Relaxed structures: BaZrO3

In BaZrO3, a fraction x of the Zr atoms was replaced by Sn. Every composition used one cell of 10 atoms with 2 of these sites, and the atoms and the lattice relaxed.

BaZrO3 (I4/mcm), relaxed in rVV10:
{"group": "I4/mcm", "cell": {"a": 5.984, "c": 8.492}, "sites": [["Ba", "4b", 0, 0.5, 0.25], ["O", "4a", 0, 0, 0.25], ["O", "8h", 0.2302, 0.2698, 0.5], ["Zr", "4c", 0, 0, 0]]}

BaZrO3 (I4/mcm), relaxed in r2SCAN+SOC:
{"group": "I4/mcm", "cell": {"a": 5.945, "c": 8.412}, "sites": [["Ba", "4b", 0, 0.5, 0.25], ["O", "4a", 0, 0, 0.25], ["O", "8h", 0.2426, 0.2574, 0.5], ["Zr", "4c", 0, 0, 0]]}

Ba2ZrSnO6 (Fm-3m), relaxed in rVV10:
{"group": "Fm-3m", "cell": {"a": 8.421}, "sites": [["Ba", "8c", 0.25, 0.25, 0.25], ["O", "24e", 0, 0, 0.2495], ["Sn", "4a", 0, 0, 0], ["Zr", "4b", 0, 0, 0.5]]}

BaSnO3 (Pm-3m), relaxed in rVV10:
{"group": "Pm-3m", "cell": {"a": 4.189}, "sites": [["Ba", "1b", 0.5, 0.5, 0.5], ["O", "3d", 0, 0, 0.5], ["Sn", "1a", 0, 0, 0]]}
